Orthorhombic AlC2N from first principles

This crystal was modelled from BC2N (Pmm2) by replacing B by Al.

Method
PBEsol: plane-wave DFT (VASP), gave the structure
PET-OMat-S: machine-learned potential, relaxed for itself

Computing times, on virtual CPUs of a shared server
Method | k-points | One run
PBEsol (VASP) | 14×14×10 | not given
SCAN (GPAW) | 14×14×10 | 2.2 min on 6 CPUs
PET-OMat-S | n/a | under 1 s on 1 CPU
One run is the wall time to compute the 4-atom cell from scratch, at fixed geometry with those k-points, plus any analysis of its bands, orbitals and charges, which differs between methods.

A machine-learned potential finds that this structure, once disturbed, distorts and gains at least 486 meV per atom. The density of states is a broadened average over interpolated bands, and can be 20% or more from the value at the Fermi level itself. The formation energy's elemental references include diamond-cubic C.

Structure
data_AlC2N
_symmetry_space_group_name_H-M 'Pmm2'
_symmetry_Int_Tables_number 25
_cell_length_a 2.693
_cell_length_b 2.797
_cell_length_c 4.329
_cell_angle_alpha 90
_cell_angle_beta 90
_cell_angle_gamma 90
loop_
_atom_site_label
_atom_site_fract_x
_atom_site_fract_y
_atom_site_fract_z
Al1 0 0.5 0.8733
C1 0 0 0.1838
C2 0.5 0 0.36
N1 0.5 0.5 0.5819

Properties
Formation energy (eV/atom): PBEsol gives 0.341, PET-OMat-S gives 0.365
Volume per atom (Å³): PBEsol gives 8.15, PET-OMat-S gives 8.35
Density of states at E_F (states/eV per atom): PBEsol gives 0.10
Highest phonon at Γ (cm⁻¹): PBEsol gives 1014, PET-OMat-S gives 1012

It has no band gap in PBEsol, and the states at the Fermi level are mainly C p.

Stability
At 0 K, PBEsol finds it unstable, with imaginary vibration at the zone centre (down to 716i cm⁻¹). In PBEsol it is unstable against its elements.